Relaxed structures: Hf2N2O

One point defect at a time was put into Hf2N2O: Hf vacancy (next to 4 N and 2 O); Hf vacancy (next to 4 N and 3 O). The perfect cell has 30 atoms. Its lattice was held, and the atoms relaxed.

A neutral Hf vacancy (next to 4 N and 2 O) in Hf2N2O (C2/m), 30-atom cell, relaxed in PBEsol:
29
Lattice="0 -6.4796 0 6.7752 -1.6199 0.0036 -1.4632 3.2398 7.993" pbc="T T T"
O 6.687 -6.65 0.099
O 0.076 -1.301 0.123
N 4.38 -1.602 0.341
N 4.449 -4.828 0.361
Hf 6.474 -4.679 0.896
Hf 2.476 -4.875 1.027
Hf 2.457 -1.559 1.039
Hf 5.978 -1.616 1.687
N 1.259 -3.323 2.313
N 1.294 -0.016 2.283
N 5.809 -3.409 2.565
O 3.506 -1.642 2.973
O 3.394 -4.92 3.085
N 5.994 -0.191 3.5
Hf 0.951 -1.696 3.748
Hf 1.378 -4.867 3.796
Hf 4.308 -3.275 4.165
Hf 4.012 -0.113 4.408
N -0.621 -4.504 4.655
O 2.054 -3.196 4.902
O 1.86 -0.073 4.96
N -0.579 -1.808 5.09
N 4.002 -1.63 5.746
N 3.881 -4.895 5.804
Hf -0.886 -3.098 6.57
Hf 2.914 -3.211 6.918
Hf 2.676 0.028 7.017
N 0.943 -3.201 7.614
N 0.779 0.017 7.81

A neutral Hf vacancy (next to 4 N and 3 O) in Hf2N2O (C2/m), 30-atom cell, spin-polarized, relaxed in PBEsol:
29
Lattice="0 -6.4796 0 6.7752 -1.6199 0.0036 -1.4632 3.2398 7.993" pbc="T T T"
O 6.681 -3.254 0.034
N 4.385 -4.906 0.291
O 0.063 -4.749 0.328
N 4.431 -1.572 0.402
Hf 2.432 -1.634 1.053
Hf 2.341 -4.821 1.241
Hf 6.306 -1.687 1.444
Hf 5.915 -4.806 1.741
N 1.251 -3.121 2.172
N 1.52 -0.038 2.288
N 5.877 -3.084 2.835
O 3.775 -4.725 2.865
N 5.88 -6.627 3.052
O 3.343 -1.693 3.072
Hf 1.086 -1.713 3.817
Hf 3.58 0.09 4.074
N -0.701 -4.565 4.194
Hf 4.284 -3.141 4.305
O 2.128 -3.058 5.024
O 1.923 -0.18 5.092
N -0.519 -1.773 5.337
N 4.32 -1.338 5.632
N 4.012 -4.866 5.771
Hf -0.718 -3.618 6.086
Hf -0.84 -0.386 6.775
Hf 2.686 -3.258 6.991
Hf 2.955 0.008 7.018
N 0.738 -3.271 7.607
N 0.943 0.03 7.626
